Relaxed structures: Cs15KCd8Pb8

A second K atom was put on Cs sites at different distances from the first, in K-doped Cs2CdPb. All runs used one cell of 32 atoms, in which the atoms and the lattice relaxed.

Cs15KCd8Pb8 (Cm), relaxed in HSE06:
{"group": "Cm", "cell": {"a": 17.996, "b": 14.234, "c": 12.151, "beta": 90.82}, "sites": [["Cd", "4b", 0.1243, 0.379, 0.4981], ["Cd", "4b", 0.1254, 0.1293, 0.4946], ["Cd", "4b", 0.3754, 0.1246, 0.9981], ["Cd", "4b", 0.3763, 0.374, 0.0041], ["Cs", "2a", 0.0504, 0, 0.1685], ["Cs", "2a", 0.0512, 0.5, 0.1728], ["Cs", "2a", 0.0515, 0, 0.8317], ["Cs", "2a", 0.0519, 0.5, 0.833], ["Cs", "2a", 0.3, 0, 0.6703], ["Cs", "2a", 0.3002, 0, 0.3337], ["Cs", "2a", 0.3039, 0.5, 0.6735], ["Cs", "4b", 0.1986, 0.2509, 0.1703], ["Cs", "4b", 0.1999, 0.2507, 0.8326], ["Cs", "4b", 0.4449, 0.2539, 0.3242], ["Cs", "4b", 0.4507, 0.249, 0.6619], ["K", "2a", 0.296, 0.5, 0.3352], ["Pb", "2a", 0.0035, 0, 0.4989], ["Pb", "2a", 0.251, 0, 0.0021], ["Pb", "2a", 0.2534, 0.5, 0.0201], ["Pb", "2a", 0.4977, 0, 0.5008], ["Pb", "4b", 0.2494, 0.2557, 0.5018], ["Pb", "4b", 0.4999, 0.2489, 0.9941]]}

Cs15KCd8Pb8 (Cm), relaxed in PBEsol:
{"group": "Cm", "cell": {"a": 17.62, "b": 13.793, "c": 11.857, "beta": 90.76}, "sites": [["Cd", "4b", 0.1246, 0.3797, 0.4975], ["Cd", "4b", 0.1252, 0.1302, 0.4938], ["Cd", "4b", 0.3753, 0.1244, 0.9983], ["Cd", "4b", 0.3761, 0.3736, 0.0035], ["Cs", "2a", 0.0493, 0, 0.1676], ["Cs", "2a", 0.0507, 0.5, 0.1717], ["Cs", "2a", 0.0512, 0, 0.8303], ["Cs", "2a", 0.0525, 0.5, 0.8306], ["Cs", "2a", 0.2991, 0, 0.3337], ["Cs", "2a", 0.2994, 0, 0.6706], ["Cs", "2a", 0.3046, 0.5, 0.6763], ["Cs", "4b", 0.1979, 0.2501, 0.1719], ["Cs", "4b", 0.2005, 0.2508, 0.8333], ["Cs", "4b", 0.4455, 0.2529, 0.3232], ["Cs", "4b", 0.4515, 0.2491, 0.6617], ["K", "2a", 0.2958, 0.5, 0.3368], ["Pb", "2a", 0.0008, 0, 0.4984], ["Pb", "2a", 0.2478, 0, 0.0029], ["Pb", "2a", 0.2503, 0.5, 0.0209], ["Pb", "2a", 0.4945, 0, 0.4993], ["Pb", "4b", 0.0029, 0.2513, 0.9933], ["Pb", "4b", 0.2526, 0.256, 0.5038]]}

Cs15KCd8Pb8 (Cm), relaxed in r2SCAN:
{"group": "Cm", "cell": {"a": 17.822, "b": 14.115, "c": 12.085, "beta": 91.11}, "sites": [["Cd", "4b", 0.1242, 0.3799, 0.4977], ["Cd", "4b", 0.1252, 0.1303, 0.4939], ["Cd", "4b", 0.3754, 0.1245, 0.998], ["Cd", "4b", 0.3763, 0.3737, 0.004], ["Cs", "2a", 0.0494, 0, 0.1679], ["Cs", "2a", 0.0509, 0.5, 0.1722], ["Cs", "2a", 0.051, 0, 0.8327], ["Cs", "2a", 0.0521, 0.5, 0.8335], ["Cs", "2a", 0.2985, 0, 0.3351], ["Cs", "2a", 0.299, 0, 0.6697], ["Cs", "2a", 0.3047, 0.5, 0.6763], ["Cs", "4b", 0.1985, 0.2503, 0.1693], ["Cs", "4b", 0.2005, 0.2509, 0.833], ["Cs", "4b", 0.4453, 0.2531, 0.3237], ["Cs", "4b", 0.4517, 0.2491, 0.66], ["K", "2a", 0.2958, 0.5, 0.3398], ["Pb", "2a", 0.0032, 0, 0.4987], ["Pb", "2a", 0.2502, 0, 0.0026], ["Pb", "2a", 0.2531, 0.5, 0.023], ["Pb", "2a", 0.4963, 0, 0.5005], ["Pb", "4b", 0.0006, 0.2513, 0.9928], ["Pb", "4b", 0.2501, 0.2566, 0.5016]]}

Cs15KCd8Pb8 (Cm), relaxed in r2SCAN+rVV10:
{"group": "Cm", "cell": {"a": 17.659, "b": 13.813, "c": 11.919, "beta": 91.4}, "sites": [["Cd", "4b", 0.1244, 0.3799, 0.4979], ["Cd", "4b", 0.1247, 0.1307, 0.4936], ["Cd", "4b", 0.3754, 0.1243, 0.9978], ["Cd", "4b", 0.3762, 0.3736, 0.0035], ["Cs", "2a", 0.0504, 0, 0.1681], ["Cs", "2a", 0.0519, 0.5, 0.173], ["Cs", "2a", 0.052, 0, 0.8315], ["Cs", "2a", 0.0538, 0.5, 0.8328], ["Cs", "2a", 0.2984, 0, 0.3353], ["Cs", "2a", 0.3, 0, 0.6709], ["Cs", "2a", 0.3063, 0.5, 0.6796], ["Cs", "4b", 0.1975, 0.2497, 0.1696], ["Cs", "4b", 0.1995, 0.2512, 0.832], ["Cs", "4b", 0.4441, 0.2522, 0.3222], ["Cs", "4b", 0.451, 0.2492, 0.6601], ["K", "2a", 0.2975, 0.5, 0.3418], ["Pb", "2a", 0.001, 0, 0.4979], ["Pb", "2a", 0.2485, 0, 0.0031], ["Pb", "2a", 0.2515, 0.5, 0.0242], ["Pb", "2a", 0.4946, 0, 0.5002], ["Pb", "4b", 0.0023, 0.2513, 0.9921], ["Pb", "4b", 0.2519, 0.2565, 0.5018]]}

Cs7KCd4Pb4 (Cm), close pair, relaxed in HSE06:
{"group": "Cm", "cell": {"a": 18.019, "b": 14.143, "c": 12.094, "beta": 90.13}, "sites": [["Cd", "4b", 0.1258, 0.3759, 0], ["Cd", "4b", 0.1277, 0.1269, 0.9999], ["Cd", "4b", 0.3729, 0.3824, 0.5001], ["Cd", "4b", 0.377, 0.1344, 0.5], ["Cs", "2a", 0.048, 0.5, 0.3326], ["Cs", "2a", 0.0493, 0.5, 0.6691], ["Cs", "2a", 0.3007, 0, 0.168], ["Cs", "2a", 0.3008, 0, 0.8321], ["Cs", "2a", 0.3022, 0.5, 0.8286], ["Cs", "2a", 0.303, 0.5, 0.171], ["Cs", "4b", 0.1971, 0.2476, 0.3296], ["Cs", "4b", 0.1972, 0.2467, 0.6688], ["Cs", "4b", 0.4493, 0.2513, 0.8312], ["Cs", "4b", 0.4494, 0.2515, 0.169], ["K", "2a", 0.0458, 0, 0.6687], ["K", "2a", 0.0469, 0, 0.3331], ["Pb", "2a", 0.0007, 0.5, 0.0007], ["Pb", "2a", 0.0046, 0, 0.0004], ["Pb", "2a", 0.244, 0.5, 0.4995], ["Pb", "2a", 0.2576, 0, 0.4998], ["Pb", "4b", 0.0006, 0.2371, 0.5003], ["Pb", "4b", 0.2513, 0.2525, 0.9994]]}

Cs7KCd4Pb4 (Cm), close pair, relaxed in PBEsol:
{"group": "Cm", "cell": {"a": 17.652, "b": 13.714, "c": 11.808, "beta": 90.16}, "sites": [["Cd", "4b", 0.1238, 0.3824, 0.4999], ["Cd", "4b", 0.1265, 0.1357, 0.4998], ["Cd", "4b", 0.3756, 0.124, 0.0001], ["Cd", "4b", 0.3771, 0.3727, 0.9997], ["Cs", "2a", 0.05, 0, 0.1682], ["Cs", "2a", 0.05, 0, 0.8322], ["Cs", "2a", 0.0523, 0.5, 0.8284], ["Cs", "2a", 0.0526, 0.5, 0.172], ["Cs", "2a", 0.2977, 0, 0.3326], ["Cs", "2a", 0.2984, 0, 0.6689], ["Cs", "4b", 0.1989, 0.2505, 0.8305], ["Cs", "4b", 0.1993, 0.2507, 0.1692], ["Cs", "4b", 0.4476, 0.2521, 0.3293], ["Cs", "4b", 0.4482, 0.2525, 0.6694], ["K", "2a", 0.2964, 0.5, 0.6698], ["K", "2a", 0.2971, 0.5, 0.3319], ["Pb", "2a", 0.0049, 0, 0.4999], ["Pb", "2a", 0.2475, 0, 0.0006], ["Pb", "2a", 0.2513, 0.5, 0.0004], ["Pb", "2a", 0.4917, 0, 0.4999], ["Pb", "4b", 0.004, 0.2527, 0.9996], ["Pb", "4b", 0.2542, 0.2625, 0.5002]]}

Cs7KCd4Pb4 (Cm), close pair, relaxed in r2SCAN:
{"group": "Cm", "cell": {"a": 17.857, "b": 14.018, "c": 12.028, "beta": 90.0}, "sites": [["Cd", "4b", 0.1258, 0.3762, 0], ["Cd", "4b", 0.1276, 0.1275, 0.9999], ["Cd", "4b", 0.3729, 0.3832, 0.5], ["Cd", "4b", 0.3768, 0.136, 0.5], ["Cs", "2a", 0.0472, 0.5, 0.333], ["Cs", "2a", 0.0475, 0.5, 0.6673], ["Cs", "2a", 0.2998, 0, 0.1668], ["Cs", "2a", 0.3, 0, 0.833], ["Cs", "2a", 0.3027, 0.5, 0.1706], ["Cs", "2a", 0.3027, 0.5, 0.8292], ["Cs", "4b", 0.1977, 0.2476, 0.6688], ["Cs", "4b", 0.1978, 0.2478, 0.3309], ["Cs", "4b", 0.4495, 0.251, 0.1682], ["Cs", "4b", 0.4496, 0.2509, 0.832], ["K", "2a", 0.0463, 0, 0.6669], ["K", "2a", 0.0468, 0, 0.3335], ["Pb", "2a", 0.0043, 0, 0.0001], ["Pb", "2a", 0.2427, 0.5, 0.4998], ["Pb", "2a", 0.2576, 0, 0.4999], ["Pb", "2a", 0.4998, 0, 0.0002], ["Pb", "4b", 0.0015, 0.2359, 0.5001], ["Pb", "4b", 0.252, 0.2531, 0.9999]]}

Cs7KCd4Pb4 (Cm), close pair, relaxed in r2SCAN+rVV10:
{"group": "Cm", "cell": {"a": 17.693, "b": 13.738, "c": 11.864, "beta": 90.12}, "sites": [["Cd", "4b", 0.1233, 0.3828, 0.5], ["Cd", "4b", 0.1258, 0.136, 0.4998], ["Cd", "4b", 0.3759, 0.1238, 0.0001], ["Cd", "4b", 0.3775, 0.3724, 0.9998], ["Cs", "2a", 0.0508, 0, 0.8326], ["Cs", "2a", 0.0508, 0, 0.1678], ["Cs", "2a", 0.0538, 0.5, 0.8288], ["Cs", "2a", 0.0542, 0.5, 0.1717], ["Cs", "2a", 0.2977, 0, 0.333], ["Cs", "2a", 0.2982, 0, 0.6679], ["Cs", "4b", 0.1984, 0.2503, 0.831], ["Cs", "4b", 0.1985, 0.2505, 0.1685], ["Cs", "4b", 0.447, 0.2516, 0.3299], ["Cs", "4b", 0.4472, 0.2519, 0.6695], ["K", "2a", 0.2982, 0.5, 0.6679], ["K", "2a", 0.2987, 0.5, 0.3331], ["Pb", "2a", 0.0045, 0, 0.5], ["Pb", "2a", 0.2483, 0, 0.0003], ["Pb", "2a", 0.2525, 0.5, 0.0002], ["Pb", "2a", 0.4916, 0, 0.5001], ["Pb", "4b", 0.0037, 0.2531, 0.9998], ["Pb", "4b", 0.2531, 0.263, 0.4999]]}

Cs7KCd4Pb4 (Cm), middle pair, relaxed in HSE06:
{"group": "Cm", "cell": {"a": 17.979, "b": 14.163, "c": 12.092, "beta": 90.28}, "sites": [["Cd", "4b", 0.1248, 0.3792, 0.9999], ["Cd", "4b", 0.1265, 0.1301, 0.9903], ["Cd", "4b", 0.3759, 0.3783, 0.5067], ["Cd", "4b", 0.3761, 0.1288, 0.5032], ["Cs", "2a", 0.0505, 0.5, 0.6724], ["Cs", "2a", 0.0508, 0.5, 0.3328], ["Cs", "2a", 0.0545, 0, 0.3269], ["Cs", "2a", 0.2997, 0, 0.833], ["Cs", "2a", 0.3006, 0, 0.1693], ["Cs", "2a", 0.3046, 0.5, 0.1735], ["Cs", "4b", 0.1945, 0.2471, 0.676], ["Cs", "4b", 0.2017, 0.2518, 0.3382], ["Cs", "4b", 0.4445, 0.2544, 0.8225], ["Cs", "4b", 0.4515, 0.2498, 0.1607], ["K", "2a", 0.0438, 0, 0.6658], ["K", "2a", 0.2969, 0.5, 0.8316], ["Pb", "2a", 0.0048, 0, 0.9789], ["Pb", "2a", 0.2497, 0.5, 0.5206], ["Pb", "2a", 0.2534, 0, 0.5021], ["Pb", "2a", 0.4976, 0, 0.0002], ["Pb", "4b", 0.0006, 0.2453, 0.4924], ["Pb", "4b", 0.2504, 0.2564, 0.0066]]}

Cs7KCd4Pb4 (Cm), middle pair, relaxed in PBEsol:
{"group": "Cm", "cell": {"a": 17.629, "b": 13.706, "c": 11.804, "beta": 90.2}, "sites": [["Cd", "4b", 0.1251, 0.38, 0.9995], ["Cd", "4b", 0.1262, 0.1312, 0.9907], ["Cd", "4b", 0.3758, 0.13, 0.5036], ["Cd", "4b", 0.3759, 0.3791, 0.5067], ["Cs", "2a", 0.0491, 0.5, 0.6706], ["Cs", "2a", 0.0503, 0.5, 0.3311], ["Cs", "2a", 0.0562, 0, 0.323], ["Cs", "2a", 0.2982, 0, 0.8337], ["Cs", "2a", 0.2999, 0, 0.17], ["Cs", "2a", 0.3059, 0.5, 0.1776], ["Cs", "4b", 0.1941, 0.2473, 0.6779], ["Cs", "4b", 0.2023, 0.2523, 0.3394], ["Cs", "4b", 0.4444, 0.2528, 0.8211], ["Cs", "4b", 0.4523, 0.2503, 0.16], ["K", "2a", 0.0438, 0, 0.6632], ["K", "2a", 0.2966, 0.5, 0.8341], ["Pb", "2a", 0.0022, 0, 0.9779], ["Pb", "2a", 0.2462, 0.5, 0.5221], ["Pb", "2a", 0.2509, 0, 0.5028], ["Pb", "2a", 0.4944, 0, 0.9979], ["Pb", "4b", 0.0036, 0.2446, 0.4904], ["Pb", "4b", 0.2535, 0.2568, 0.0088]]}

Cs7KCd4Pb4 (Cm), middle pair, relaxed in r2SCAN:
{"group": "Cm", "cell": {"a": 17.836, "b": 14.012, "c": 12.022, "beta": 90.35}, "sites": [["Cd", "4b", 0.1248, 0.3803, 0.9997], ["Cd", "4b", 0.1263, 0.1314, 0.9899], ["Cd", "4b", 0.3759, 0.3792, 0.5074], ["Cd", "4b", 0.3761, 0.1299, 0.5032], ["Cs", "2a", 0.0495, 0.5, 0.6711], ["Cs", "2a", 0.0502, 0.5, 0.3334], ["Cs", "2a", 0.0563, 0, 0.3243], ["Cs", "2a", 0.2976, 0, 0.8345], ["Cs", "2a", 0.2998, 0, 0.1687], ["Cs", "2a", 0.306, 0.5, 0.1767], ["Cs", "4b", 0.1942, 0.247, 0.6762], ["Cs", "4b", 0.2025, 0.2526, 0.3398], ["Cs", "4b", 0.4441, 0.2529, 0.8222], ["Cs", "4b", 0.4525, 0.2503, 0.1589], ["K", "2a", 0.043, 0, 0.6618], ["K", "2a", 0.2969, 0.5, 0.836], ["Pb", "2a", 0.0047, 0, 0.9761], ["Pb", "2a", 0.2486, 0.5, 0.5237], ["Pb", "2a", 0.2533, 0, 0.5027], ["Pb", "2a", 0.4962, 0, 0.9992], ["Pb", "4b", 0.0013, 0.2442, 0.4911], ["Pb", "4b", 0.2511, 0.2574, 0.0077]]}

Cs7KCd4Pb4 (Cm), middle pair, relaxed in r2SCAN+rVV10:
{"group": "Cm", "cell": {"a": 17.675, "b": 13.714, "c": 11.862, "beta": 90.42}, "sites": [["Cd", "4b", 0.125, 0.3805, 0.9999], ["Cd", "4b", 0.1259, 0.1318, 0.9903], ["Cd", "4b", 0.3756, 0.1301, 0.5028], ["Cd", "4b", 0.3759, 0.3793, 0.5074], ["Cs", "2a", 0.0492, 0.5, 0.6703], ["Cs", "2a", 0.0517, 0.5, 0.3317], ["Cs", "2a", 0.0579, 0, 0.3201], ["Cs", "2a", 0.2974, 0, 0.836], ["Cs", "2a", 0.3012, 0, 0.1712], ["Cs", "2a", 0.3091, 0.5, 0.1805], ["Cs", "4b", 0.1929, 0.247, 0.6777], ["Cs", "4b", 0.2018, 0.2532, 0.3399], ["Cs", "4b", 0.4425, 0.2516, 0.8204], ["Cs", "4b", 0.4522, 0.2506, 0.1584], ["K", "2a", 0.0447, 0, 0.659], ["K", "2a", 0.2981, 0.5, 0.8384], ["Pb", "2a", 0.0029, 0, 0.9736], ["Pb", "2a", 0.2469, 0.5, 0.5258], ["Pb", "2a", 0.251, 0, 0.5047], ["Pb", "2a", 0.4945, 0, 0.9978], ["Pb", "4b", 0.0029, 0.2444, 0.4896], ["Pb", "4b", 0.2529, 0.2574, 0.0091]]}

Cs7KCd4Pb4 (P1), far pair, relaxed in HSE06:
32
Lattice="0.0981 8.9894 7.0718 -0.1062 -8.9914 7.0744 12.0951 0.139 -0.007" pbc="T T T"
Pb 11.783 -2.065 1.749
K 7.977 -1.326 1.726
Cs 3.88 -1.171 1.82
Pb 6.107 2.358 1.839
Cd -0.001 0.002 3.536
Cd 6.144 4.571 3.652
Pb 5.983 -2.223 5.224
Cs 8.211 1.307 5.25
Cs 1.98 -3.119 5.294
Cs 9.992 -3.07 5.284
K 4.112 1.469 5.341
Pb 0.308 2.207 5.317
Cs 2.141 5.856 5.32
Cs 10.121 5.911 5.305
Pb 6.124 6.859 5.382
Cd 5.992 -4.429 7.068
Cd 0.056 -0.014 7.093
Cd 6.096 4.561 7.07
Cs 10.002 -5.728 8.845
Pb 11.989 -2.11 8.848
Cs 3.907 -1.252 8.794
Pb 6.067 2.261 8.756
Cs 2.07 3.214 8.837
Cs 10.048 3.278 8.82
Cs 1.993 -5.776 8.855
Cs 7.98 -1.288 8.851
Cd 6.045 4.551 10.486
Cd -0.007 0 10.609
Cs 4.102 1.414 12.363
Cs 8.178 1.38 12.416
Pb 0.094 2.25 12.363
Cd 12.025 0.155 14.119

Cs7KCd4Pb4 (P1), far pair, relaxed in PBEsol:
32
Lattice="0.1043 8.805 6.8541 -0.1118 -8.8042 6.853 11.8127 0.1474 -0.0063" pbc="T T T"
K 7.761 -1.312 1.675
Cs 3.743 -1.123 1.751
Pb 5.985 2.272 1.793
Cd -0.001 -0.001 3.428
Cd 6.009 4.481 3.567
Pb 0.009 -6.553 5.13
Cs 1.922 -3.042 5.124
Cs 9.736 -3.011 5.136
Pb 5.824 -2.12 5.053
Cs 8.066 1.273 5.094
Pb 0.32 2.217 5.147
Cs 9.869 5.779 5.131
K 4.048 1.457 5.174
Cs 2.091 5.751 5.157
Cd 5.85 -4.326 6.85
Cd 0.056 -0.008 6.872
Cd 5.955 4.478 6.85
Cs 3.798 -1.236 8.529
Pb 5.947 2.165 8.478
Cs 9.823 3.198 8.543
Cs 1.96 -5.648 8.565
Cs 9.777 -5.62 8.576
Pb 11.688 -2.106 8.571
Cs 7.778 -1.266 8.578
Cs 2.043 3.175 8.569
Pb 11.594 6.733 8.555
Cd 5.904 4.476 10.134
Cd -0.005 0 10.28
Cs 4.024 1.424 11.975
Cs 8.003 1.382 12.028
Pb 5.853 -2.012 12.076
Cd 11.746 0.154 13.683

Cs7KCd4Pb4 (P1), far pair, relaxed in r2SCAN:
32
Lattice="0.1425 8.9122 6.9952 -0.1519 -8.9145 6.9982 12.0277 0.1991 -0.008" pbc="T T T"
Pb 11.656 -1.988 1.725
K 7.852 -1.283 1.703
Cs 3.799 -1.116 1.791
Pb 6.087 2.362 1.834
Cd 0 0.001 3.499
Cd 6.136 4.559 3.644
Cs 1.948 -3.063 5.238
Cs 9.933 -2.992 5.236
Pb 5.936 -2.166 5.156
Cs 8.224 1.314 5.201
Cs 10.102 5.882 5.24
K 4.171 1.481 5.286
Pb 0.368 2.19 5.264
Cs 2.157 5.822 5.259
Pb 6.121 6.857 5.338
Cd 5.933 -4.36 6.993
Cd 0.06 -0.013 7.028
Cd 6.083 4.553 6.994
Pb 6.046 2.249 8.649
Cs 1.939 -5.726 8.749
Cs 9.922 -5.65 8.749
Cs 3.866 -1.226 8.71
Cs 2.067 3.23 8.745
Cs 10.009 3.295 8.721
Pb 11.887 -2.048 8.755
Cs 7.894 -1.267 8.759
Cd 6.029 4.548 10.342
Cd 12.019 0.199 10.485
Cs 4.118 1.453 12.224
Pb 0.125 2.246 12.224
Cs 8.147 1.421 12.271
Cd 11.953 0.212 13.952

Cs7KCd4Pb4 (P1), far pair, relaxed in r2SCAN+rVV10:
32
Lattice="0.1839 8.8279 6.8565 -0.1868 -8.8251 6.8528 11.8769 0.2509 -0.0024" pbc="T T T"
Pb 11.471 -1.949 1.705
K 7.716 -1.212 1.68
Cs 3.702 -1.055 1.741
Pb 6.037 2.334 1.803
Cd 0 0 3.429
Cd 6.088 4.537 3.582
Pb -0.025 -6.579 5.127
Cs 1.913 -3.044 5.124
Cs 9.777 -2.944 5.144
Pb 5.839 -2.08 5.051
Cs 8.174 1.309 5.111
Pb 0.405 2.202 5.149
Cs 9.997 5.847 5.13
K 4.159 1.461 5.171
Cs 2.169 5.764 5.162
Pb 6.073 6.852 5.233
Cd 5.845 -4.285 6.853
Cd 0.068 -0.005 6.88
Cd 6.028 4.541 6.855
Cs 3.791 -1.179 8.543
Pb 5.986 2.23 8.478
Cs 9.891 3.316 8.544
Cs 1.911 -5.631 8.56
Cs 9.776 -5.532 8.58
Pb 11.712 -1.995 8.578
Cs 7.778 -1.216 8.582
Cs 2.063 3.235 8.577
Cd 5.972 4.546 10.129
Cd -0.003 0.002 10.281
Cs 8.08 1.428 12.019
Cs 4.094 1.475 11.979
Cd 11.806 0.259 13.682

Cs2CdPb (Cm), relaxed in HSE06:
{"group": "Cm", "cell": {"a": 17.992, "b": 14.328, "c": 12.203, "beta": 90.12}, "sites": [["Cd", "4b", 0.125, 0.125, 0.5001], ["Cd", "4b", 0.1251, 0.375, 0.5], ["Cd", "4b", 0.3749, 0.125, 0.9998], ["Cd", "4b", 0.375, 0.375, 0.9999], ["Cs", "2a", 0.0505, 0.5, 0.8325], ["Cs", "2a", 0.0506, 0, 0.8323], ["Cs", "2a", 0.0509, 0.5, 0.1698], ["Cs", "2a", 0.0511, 0, 0.1696], ["Cs", "2a", 0.3008, 0, 0.6689], ["Cs", "2a", 0.3009, 0, 0.3313], ["Cs", "2a", 0.3009, 0.5, 0.3313], ["Cs", "2a", 0.301, 0.5, 0.6688], ["Cs", "4b", 0.1991, 0.2501, 0.8303], ["Cs", "4b", 0.1994, 0.2501, 0.1676], ["Cs", "4b", 0.4488, 0.2499, 0.6686], ["Cs", "4b", 0.4492, 0.25, 0.3313], ["Pb", "2a", 0.0013, 0, 0.5008], ["Pb", "2a", 0.0013, 0.5, 0.5009], ["Pb", "2a", 0.2512, 0, 0.9997], ["Pb", "2a", 0.2512, 0.5, 0.9997], ["Pb", "4b", 0.2488, 0.25, 0.4991], ["Pb", "4b", 0.4988, 0.25, 0.0002]]}

Cs2CdPb (Cm), relaxed in r2SCAN:
{"group": "Cm", "cell": {"a": 17.805, "b": 14.218, "c": 12.136, "beta": 90.1}, "sites": [["Cd", "4b", 0.1251, 0.125, 0.5], ["Cd", "4b", 0.1251, 0.375, 0.5], ["Cd", "4b", 0.3749, 0.125, 0.9999], ["Cd", "4b", 0.375, 0.375, 0.9999], ["Cs", "2a", 0.0501, 0, 0.8329], ["Cs", "2a", 0.0501, 0.5, 0.8329], ["Cs", "2a", 0.0503, 0.5, 0.1686], ["Cs", "2a", 0.0504, 0, 0.1685], ["Cs", "2a", 0.3004, 0, 0.6681], ["Cs", "2a", 0.3004, 0.5, 0.6681], ["Cs", "2a", 0.3005, 0.5, 0.3322], ["Cs", "2a", 0.3005, 0, 0.3322], ["Cs", "4b", 0.1996, 0.25, 0.8314], ["Cs", "4b", 0.1998, 0.25, 0.1672], ["Cs", "4b", 0.4494, 0.25, 0.6678], ["Cs", "4b", 0.4497, 0.25, 0.3321], ["Pb", "2a", 0.0006, 0, 0.5006], ["Pb", "2a", 0.0006, 0.5, 0.5006], ["Pb", "2a", 0.2504, 0, 0.9999], ["Pb", "2a", 0.2505, 0.5, 0.9999], ["Pb", "4b", 0.2496, 0.2499, 0.4995], ["Pb", "4b", 0.4995, 0.25, 0.0001]]}

Cs2CdPb (Cm), relaxed in r2SCAN+rVV10:
{"group": "Cm", "cell": {"a": 17.652, "b": 13.903, "c": 11.973, "beta": 90.05}, "sites": [["Cd", "4b", 0.1251, 0.125, 0.9999], ["Cd", "4b", 0.1251, 0.375, 0], ["Cd", "4b", 0.3749, 0.375, 0.5], ["Cd", "4b", 0.3749, 0.125, 0.5], ["Cs", "2a", 0.051, 0.5, 0.6683], ["Cs", "2a", 0.0512, 0, 0.6683], ["Cs", "2a", 0.0512, 0.5, 0.3313], ["Cs", "2a", 0.0513, 0, 0.3312], ["Cs", "2a", 0.3011, 0, 0.8319], ["Cs", "2a", 0.3011, 0.5, 0.8319], ["Cs", "2a", 0.3015, 0.5, 0.169], ["Cs", "2a", 0.3015, 0, 0.1691], ["Cs", "4b", 0.1986, 0.25, 0.6688], ["Cs", "4b", 0.1989, 0.25, 0.3317], ["Cs", "4b", 0.4486, 0.25, 0.831], ["Cs", "4b", 0.4489, 0.25, 0.1681], ["Pb", "2a", 0.2485, 0.5, 0.5005], ["Pb", "2a", 0.2486, 0, 0.5005], ["Pb", "2a", 0.4987, 0.5, 0.9995], ["Pb", "2a", 0.4988, 0, 0.9996], ["Pb", "4b", 0.0012, 0.25, 0.4995], ["Pb", "4b", 0.2514, 0.2499, 0.0004]]}
